Magnetic moments of Eu3ZrBi3Sb2 (P63/mcm)

The starting structure is that of La3HfBi5 (P63/mcm), with La replaced by Eu, Hf replaced by Zr, and the Bi on one of its sites replaced by Sb.

VASP relaxed the atoms and the lattice in PBE+U, with PBE PAW potentials (Zr_sv, Sb, Eu, Bi), a 520 eV cutoff, Gaussian smearing of 0.1 eV, U = 6 eV on Eu f and 3×3×4 k-points along the computed cell's own vectors. The spins are collinear and spin–orbit coupling is left out, so no moment has an orbital part. An atom's moment is the part within a sphere round it, so the atoms' moments needn't add up to the cell's. In a test, a search of spin orders like the one below ended with antiparallel spins for three in four known antiferromagnets, and with parallel ones for seven in eight ferromagnets.

Computing times, on virtual CPUs of a shared server
Method | k-points | Work | Runs | Total CPU time
PBE+U (VASP) | 3×3×4 | 1 cell of 18 atoms, relaxed | 7 | 31 h
A total includes any relaxation, mostly from another method's geometry, and further runs for band edges, spin states, other properties or references, whose cells and meshes can differ.

The PBE+U formation energy is against the pure elements, each relaxed by the same method, and has no fitted corrections. In a test on known compounds, such values lay typically 0.05 eV per atom from measured enthalpies, and over 0.18 in one case of ten. It doesn't show whether the crystal is stable against other compounds.

Net spin moment of the 18-atom cell: PBE+U gives 14.02 μB
Formation energy: PBE+U gives −0.676 eV/atom
Volume: PBE+U gives 30.55 Å³ per atom

In PBE+U the state given has antiparallel spins that don't cancel, and no gap or one of under 0.1 eV. Its spins started with sizes of 7 μB on Eu. The crystal was first relaxed from a start with parallel spins, and two other patterns of signs were then tried at that geometry. The lower lay 6 meV per atom of Eu below the first state, so it was relaxed in its turn and is the one given. The first had parallel spins, with a net moment of 42.03 μB for this cell. So small a difference leaves the true order open. The relaxation kept the symmetry of the atoms and their starting spins. Any distortions of under 0.02 Å were then averaged out.

The crystal is hexagonal (P63/mcm). Its 18-atom cell in fractional coordinates:
a, b, c = 9.85, 9.85, 6.545 Å; α, β, γ = 90°, 90°, 120°
Zr 0 0 0
Zr 0 0 0.5
Sb 0.3333 0.6667 0
Sb 0.6667 0.3333 0.5
Sb 0.6667 0.3333 0
Sb 0.3333 0.6667 0.5
Eu 0.6068 0 0.25
Eu 0.6068 0.6068 0.75
Eu 0 0.6068 0.25
Eu 0.3932 0 0.75
Eu 0.3932 0.3932 0.25
Eu 0 0.3932 0.75
Bi 0.2586 0 0.25
Bi 0.2586 0.2586 0.75
Bi 0 0.2586 0.25
Bi 0.7414 0 0.75
Bi 0.7414 0.7414 0.25
Bi 0 0.7414 0.75

Spin moments in μB, in the same order of atoms:
PBE+U: −0.02 −0.02 −0.01 −0.01 −0.01 −0.01 6.73 6.73 −6.74 6.73 6.73 −6.74 −0.02 −0.02 0.03 −0.02 −0.02 0.03